Cubic Nb2MoCo from first principles

The starting structure is a calculated one from the Alexandria database (agm002206345).

How was it computed?
The geometry is from PBEsol (420 eV cutoff) under symmetry constraints. Single-point runs followed with the hybrid HSE06. Values from the machine-learned potential SevenNet-l3i5 and r2SCAN follow a separate relaxation.

Computing times, on virtual CPUs of a shared AMD EPYC server
Method | k-points | One run
PBEsol | 11×11×11 | 18 s on 1 CPU
r2SCAN | 11×11×11 | 21 s on 1 CPU
HSE06 | 10×10×10 | 27 s on 12 CPUs
HISS | 10×10×10 | 32 s on 12 CPUs
SevenNet-l3i5 | n/a | under 1 s on 1 CPU
PBEsol+DMFT (w2dynamics) | 10×10×10 | not given
One run is the wall time to compute the 4-atom cell from scratch, at fixed geometry with those k-points, plus any analysis of its bands, orbitals and charges, which differs between methods. DMFT's k-points and times are for primitive cells, which can have fewer atoms, and one run covers its bands and all the iterations of its loop.

HSE06 tends to make a metal's bands too wide and its moments too large, so a GGA is often nearer to measurement. The density of states is a broadened average over interpolated bands, and can be 20% or more from the value at the Fermi level itself. Bulk Nb2MoCo was computed with parallel spins. At its relaxed geometry under PBEsol, one antiparallel start ends within 15 meV per magnetic atom, so the true order is left open.

Where are the atoms?
Cubic, Fm-3m (No. 225), with a = 6.240 Å
Co 4b (0, 0, 1/2)
Nb 8c (1/4, 1/4, 1/4)
Mo 4a (0, 0, 0)

What does the calculation predict?
Property | PBEsol | HSE06 | SevenNet-l3i5 | r2SCAN
Formation energy (eV/atom) | −0.052 | n/a | −0.056 | −0.069
Spin moment per atom (μB) | 0.27 | 0.34 | n/a | 0.29
Volume per atom (Å³) | 15.18 | n/a | 15.65 | 15.70
Bulk modulus (GPa) | 217 | n/a | 190 | 200
Density of states at E_F (states/eV per atom) | 0.80 | 0.50 | n/a | 0.63
Shear modulus (GPa) | 83 | n/a | 18 | 85
Debye temperature from elasticity (K) | 403 | n/a | 191 | 408
Highest phonon at Γ (cm⁻¹) | 230 | n/a | 131 | 228

It has no band gap in PBEsol, and the states at the Fermi level are mainly Nb d and Co d. It has none in HSE06 or HISS either. Dynamical mean-field theory (PBEsol+DMFT in w2dynamics; U = 7.3 eV and J = 0.88 eV on Co d; U = 3.2 eV and J = 0.53 eV on Mo d; U = 3 eV and J = 0.48 eV on Nb d) describes the paramagnet at 600 K. Such results depend on U and J. The paramagnet is a metal whose quasiparticles are damped, so its mass enhancement is rough. It has a mass enhancement of 1.7 and no large unscreened d moment.

What is known of its stability?
At 0 K, PBEsol finds no imaginary vibration at the zone centre, though SevenNet-l3i5 finds it unstable, with imaginary vibration at the zone centre (down to 82i cm⁻¹).